Relaxed structures: V3Rh7

Films of V3Rh7 were cut with (100) or (110) faces. Each has the bulk's composition, and bare surfaces. Indices refer to the conventional cell of the ordered crystal (C2/m). On the cubic axes of the simpler crystal in which V and Rh aren't told apart, (100) is of the type {110} and (110) is of the type {511}. The in-plane lattice was held at the bulk's, and all atoms relaxed.

V3Rh7 (C2/m), relaxed in PBEsol:
{"group": "C2/m", "cell": {"a": 13.639, "b": 3.765, "c": 5.303, "beta": 102.85}, "sites": [["Rh", "2c", 0, 0, 0.5], ["Rh", "4i", 0.0985, 0.5, 0.8061], ["Rh", "4i", 0.1039, 0.5, 0.3125], ["Rh", "4i", 0.2031, 0, 0.1172], ["V", "2a", 0, 0, 0], ["V", "4i", 0.1944, 0, 0.6187]]}

V3Rh7 (C2/m), relaxed in r2SCAN+rVV10:
{"group": "C2/m", "cell": {"a": 13.674, "b": 3.773, "c": 5.316, "beta": 103.01}, "sites": [["Rh", "2c", 0, 0, 0.5], ["Rh", "4i", 0.0978, 0.5, 0.8082], ["Rh", "4i", 0.1048, 0.5, 0.3154], ["Rh", "4i", 0.2037, 0, 0.1194], ["V", "2a", 0, 0, 0], ["V", "4i", 0.1942, 0, 0.6208]]}

The (100) surface of V3Rh7 (C2/m), 13.3 Å film, relaxed in r2SCAN:
20
Lattice="3.7841 0 0 0 5.3314 0 0 0 25.0505" pbc="T T F"
Rh 1.892 1.552 6.613
V 1.892 4.221 6.788
Rh 0 0.215 7.748
Rh 0 2.903 7.748
V 1.892 1.518 9.172
Rh 1.892 4.226 9.171
Rh 0 2.874 10.493
Rh 0 0.178 10.593
V 1.892 4.135 11.834
Rh 1.892 1.513 11.902
Rh 0 3.063 13.148
V 0 0.441 13.217
Rh 1.892 4.398 14.457
Rh 1.892 1.702 14.557
Rh 0 0.35 15.88
V 0 3.058 15.879
Rh 1.892 1.673 17.303
Rh 1.892 4.361 17.302
V 0 0.355 18.262
Rh 0 3.024 18.437

The (100) surface of V3Rh7 (C2/m), 13.3 Å film, relaxed in PBEsol:
20
Lattice="3.7646 0 0 0 5.3033 0 0 0 25.0505" pbc="T T F"
Rh 1.882 1.551 6.642
V 1.882 4.2 6.802
Rh 0 0.219 7.78
Rh 0 2.889 7.783
V 1.882 1.515 9.185
Rh 1.882 4.208 9.19
Rh 0 2.872 10.515
Rh 0 0.193 10.592
V 1.882 4.131 11.836
Rh 1.882 1.518 11.898
V 0 0.421 13.214
Rh 0 3.034 13.152
Rh 1.882 1.68 14.536
Rh 1.882 4.359 14.459
Rh 0 0.344 15.861
V 0 3.037 15.865
Rh 1.882 1.663 17.268
Rh 1.882 4.333 17.271
V 0 0.352 18.249
Rh 0 3.001 18.408

The (100) surface of V3Rh7 (C2/m), 13.3 Å film, relaxed in r2SCAN+rVV10:
20
Lattice="3.7726 0 0 0 5.3159 0 0 0 25.0505" pbc="T T F"
Rh 1.886 1.547 6.623
V 1.886 4.21 6.795
Rh 0 0.217 7.767
Rh 0 2.894 7.763
V 1.886 1.516 9.183
Rh 1.886 4.212 9.18
Rh 0 2.866 10.499
Rh 0 0.179 10.595
V 1.886 4.127 11.833
Rh 1.886 1.51 11.902
Rh 0 3.053 13.148
V 0 0.436 13.217
Rh 1.886 4.383 14.455
Rh 1.886 1.697 14.551
Rh 0 0.35 15.871
V 0 3.047 15.867
Rh 1.886 1.669 17.287
Rh 1.886 4.345 17.283
V 0 0.352 18.256
Rh 0 3.016 18.428

The (110) surface of V3Rh7 (C2/m), 14.5 Å film, relaxed in r2SCAN:
40
Lattice="5.3314 -0.0081 0 -1.5359 6.9458 0 0 0 26.7748" pbc="T T F"
Rh 2.263 5.682 6.576
Rh -0.414 6.355 6.596
Rh -0.092 3.682 7.211
V 2.746 3.51 7.317
Rh 2.853 1.052 7.807
V 0.017 0.972 7.989
V 0.941 5.526 8.57
Rh 3.715 5.341 8.757
Rh 1.399 2.884 9.274
Rh 4.052 2.775 9.422
Rh 1.306 0.304 10.077
Rh 3.947 0.199 10.158
Rh 0.076 4.675 10.823
V 2.702 4.557 10.867
V -0.024 2.077 11.57
Rh 2.633 2.058 11.567
Rh 3.796 6.376 12.299
V 1.067 6.506 12.297
Rh 4.005 3.822 13.011
Rh 1.349 3.916 13.045
Rh 3.975 1.227 13.73
Rh 1.318 1.322 13.764
V 2.721 5.583 14.478
Rh -0.009 5.713 14.476
V 0.016 3.075 15.204
Rh 2.69 3.085 15.208
V 2.622 0.587 15.908
Rh -0.084 0.477 15.952
Rh 1.377 4.945 16.617
Rh 4.018 4.839 16.698
Rh 1.271 2.369 17.353
Rh 3.925 2.26 17.501
Rh 0.073 6.748 18.018
V 2.847 6.563 18.205
V -0.025 4.179 18.786
Rh 2.47 4.092 18.967
V 2.578 1.634 19.458
Rh 0.085 1.47 19.564
Rh -1.13 5.742 20.179
Rh 1.525 6.408 20.199

The (110) surface of V3Rh7 (C2/m), 14.5 Å film, relaxed in PBEsol:
40
Lattice="5.3033 0.0001 0 -1.5171 6.91 0 0 0 26.7748" pbc="T T F"
Rh 2.317 5.75 6.605
Rh -0.34 6.287 6.629
Rh -0.055 3.668 7.262
V 2.676 3.54 7.353
Rh 2.789 1.052 7.854
V 0.025 0.964 8.015
V 0.985 5.5 8.608
Rh 3.722 5.334 8.767
Rh 1.372 2.855 9.324
Rh 4.012 2.781 9.416
Rh 1.321 0.296 10.115
Rh 3.954 0.226 10.158
Rh 0.056 4.644 10.838
V 2.687 4.535 10.879
V -0.02 2.068 11.581
Rh 2.639 2.054 11.58
Rh 3.792 6.361 12.302
V 1.09 6.466 12.297
Rh 3.974 3.822 13.018
Rh 1.334 3.887 13.038
Rh 3.969 1.24 13.737
Rh 1.329 1.305 13.757
V 2.696 5.571 14.478
Rh -0.006 5.676 14.473
V 0.02 3.059 15.194
Rh 2.665 3.073 15.195
Rh -0.056 0.483 15.936
V 2.616 0.592 15.896
Rh 1.35 4.901 16.617
Rh 3.982 4.831 16.66
Rh 1.292 2.346 17.359
Rh 3.932 2.272 17.451
Rh 0.064 6.703 18.008
V 2.802 6.537 18.167
V -0.025 4.163 18.76
Rh 2.514 4.075 18.921
V 2.628 1.587 19.422
Rh 0.055 1.459 19.513
Rh -1.177 5.75 20.146
Rh 1.47 6.287 20.17

The (110) surface of V3Rh7 (C2/m), 14.5 Å film, relaxed in r2SCAN+rVV10:
40
Lattice="5.3159 -0.0079 0 -1.5312 6.9258 0 0 0 26.7748" pbc="T T F"
Rh 2.259 5.675 6.592
Rh -0.407 6.329 6.609
Rh -0.083 3.668 7.227
V 2.735 3.494 7.323
Rh 2.828 1.049 7.827
V 0.017 0.974 7.995
V 0.947 5.506 8.589
Rh 3.706 5.325 8.764
Rh 1.393 2.876 9.294
Rh 4.039 2.768 9.431
Rh 1.301 0.303 10.089
Rh 3.937 0.199 10.163
Rh 0.069 4.661 10.832
V 2.693 4.543 10.874
V -0.021 2.071 11.574
Rh 2.629 2.052 11.573
Rh 3.785 6.36 12.302
V 1.068 6.487 12.298
Rh 3.992 3.812 13.014
Rh 1.344 3.903 13.043
Rh 3.965 1.226 13.732
Rh 1.316 1.317 13.761
V 2.709 5.568 14.477
Rh -0.008 5.695 14.473
V 0.013 3.066 15.201
Rh 2.68 3.077 15.202
Rh -0.076 0.476 15.943
V 2.616 0.586 15.901
Rh 1.371 4.93 16.612
Rh 4.007 4.826 16.686
Rh 1.269 2.361 17.344
Rh 3.915 2.253 17.481
Rh 0.071 6.729 18.01
V 2.831 6.549 18.186
V -0.025 4.163 18.779
Rh 2.48 4.08 18.948
Rh 0.075 1.469 19.547
V 2.573 1.635 19.452
Rh -1.132 5.733 20.166
Rh 1.518 6.38 20.183
